Relaxed structures: Ca2N

Films of Ca2N were cut with (11-20) or (10-11) faces. Each has the bulk's composition, and bare surfaces. The in-plane lattice was held at the bulk's, and all atoms relaxed.

The (11-20) surface of Ca2N (R-3m), 8.9 Å film, relaxed in LDA (CP2K):
15
Lattice="6.5912 -0.0069 0 -1.8869 5.8198 0 0 0 20.1249" pbc="T T F"
Ca 0.752 1.556 6.556
Ca 3.953 4.256 6.556
N -0.943 2.91 6.797
N 0 0 8.202
Ca 4.733 1.514 8.312
Ca -0.029 4.298 8.312
Ca 0.843 1.387 10.062
N -0.943 2.91 10.062
Ca 3.861 4.426 10.062
Ca 4.733 1.514 11.813
Ca -0.029 4.298 11.813
N 0 0 11.922
N -0.943 2.91 13.327
Ca 0.752 1.556 13.569
Ca 3.953 4.256 13.569

The (10-11) surface of Ca2N (R-3m), 9.1 Å film, relaxed in r2SCAN (VASP):
9
Lattice="6.7639 0.0057 0 -0.9621 3.4712 0 0 0 20.7224" pbc="T T F"
Ca 1.073 0.297 6.652
N 6.183 1.714 7.438
Ca 4.224 3.04 7.987
Ca -0.025 1.862 9.709
N 4.837 3.209 10.361
Ca 3.896 1.08 11.013
Ca 5.449 3.379 12.735
N 4.452 1.234 13.284
Ca 2.799 2.645 14.07

The (10-11) surface of Ca2N (R-3m), 9.1 Å film, relaxed in PBEsol (Quantum ESPRESSO):
9
Lattice="6.6675 0.002 0 -0.9502 3.4285 0 0 0 20.7224" pbc="T T F"
Ca 1.061 0.294 6.696
N 6.092 1.689 7.476
Ca 4.146 2.995 8.02
Ca -0.012 1.842 9.717
N 4.766 3.167 10.361
Ca 3.827 1.061 11.006
Ca 5.386 3.339 12.702
N 4.39 1.217 13.247
Ca 2.754 2.609 14.027

The (10-11) surface of Ca2N (R-3m), 9.1 Å film, relaxed in LDA (CP2K):
9
Lattice="6.5912 -0.0059 0 -0.9434 3.4039 0 0 0 20.7224" pbc="T T F"
Ca 1.11 0.308 6.741
N 6.042 1.675 7.503
Ca 4.096 2.968 8.023
Ca 0.009 1.835 9.743
N 4.708 3.137 10.361
Ca 3.759 1.042 10.98
Ca 5.32 3.307 12.7
N 4.317 1.196 13.22
Ca 2.658 2.569 13.982
